Relaxed structures: Sn3GeO8

In Sn3GeO8, one Sn atom in 6 (site 1 of 2) was replaced by Ga, Nb or Sb. All runs used one cell of 24 atoms, in which the atoms and the lattice relaxed.

Sn3GeO8 (Cmmm), relaxed in PBEsol (VASP):
{"group": "Cmmm", "cell": {"a": 6.613, "b": 6.64, "c": 6.277}, "sites": [["Ge", "2b", 0, 0.5, 0], ["O", "4g", 0.2084, 0, 0], ["O", "4h", 0.1925, 0, 0.5], ["O", "8n", 0, 0.3125, 0.2337], ["Sn", "2c", 0, 0.5, 0.5], ["Sn", "4k", 0, 0, 0.2433]]}

Ga substituting for Sn (site 1 of 2) in Sn3GeO8 (Cmmm), 1 in 6, relaxed in PBEsol (VASP):
24
Lattice="6.5807 0 0 0 -6.6289 0 -3.2904 3.3145 -6.2104" pbc="T T T"
O -1.923 -3.314 -6.194
O 1.923 -3.314 -6.194
O 0 -2.072 -4.768
O 3.29 -1.241 -4.762
Sn 0 0 -4.761
O 3.29 1.241 -4.762
O 0 2.071 -4.768
Sn 3.29 -3.314 -4.636
Sn 0 -3.314 -3.096
O -1.264 0 -3.127
O 1.264 0 -3.127
Sn 3.29 0 -3.076
O 2.032 -3.314 -3.038
O 4.548 -3.314 -3.038
Ga 3.29 -3.314 -1.529
Sn 0 0 -1.517
O 3.29 -5.351 -1.434
O 0 -4.57 -1.441
O 0 -2.059 -1.441
O 3.29 -1.278 -1.434
O 1.929 -3.314 -0.073
O 4.652 -3.314 -0.073
Ge 0 -3.314 -0.008
Ge 3.29 0 -0.02

Nb substituting for Sn (site 1 of 2) in Sn3GeO8 (Cmmm), 1 in 6, spin-polarized, relaxed in PBEsol (VASP):
24
Lattice="6.6293 0 0 0 -6.6347 0 -3.3147 3.3173 -6.3042" pbc="T T T"
Ge 0 -3.317 -6.296
Sn 3.315 -3.317 -4.778
O 0 -2.069 -4.826
O 3.315 -1.244 -4.839
Sn 0 0 -4.764
O 3.315 1.244 -4.839
O 0 2.069 -4.826
Sn 3.315 0 -3.154
Sn 0 -3.317 -3.144
O 2.062 -3.317 -3.109
O 4.567 -3.317 -3.109
O -1.286 0 -3.144
O 1.286 0 -3.144
O 3.315 -5.351 -1.466
O 0 -4.565 -1.47
Nb 3.315 -3.317 -1.531
O 0 -2.069 -1.47
O 3.315 -1.284 -1.466
Sn 0 0 -1.532
O 1.962 -3.317 -0.057
O 4.668 -3.317 -0.057
Ge 0 -3.317 -0.009
O 1.396 0 -0.006
O 5.233 0 -0.006

Sb substituting for Sn (site 1 of 2) in Sn3GeO8 (Cmmm), 1 in 6, relaxed in PBEsol (VASP):
24
Lattice="6.6598 0 0 0 -6.6561 0 -3.3299 3.328 -6.32" pbc="T T T"
Ge 0 -3.328 -6.296
O 3.33 -1.249 -4.855
O 3.33 1.249 -4.855
Sn 3.33 -3.328 -4.8
O 0 -2.077 -4.831
Sn 0 0 -4.761
O 0 2.077 -4.831
Sn 0 -3.328 -3.153
O -1.287 0 -3.154
O 1.287 0 -3.154
Sn 3.33 0 -3.178
O 2.059 -3.328 -3.144
O 4.601 -3.328 -3.144
O 3.33 -5.39 -1.485
O 0 -4.576 -1.476
Sb 3.33 -3.328 -1.537
O 0 -2.08 -1.476
O 3.33 -1.266 -1.485
Sn 0 0 -1.537
Ge 0 -3.328 -0.01
O 1.959 -3.328 -0.015
O 4.701 -3.328 -0.015
O 1.396 0 -0.005
O 5.264 0 -0.005
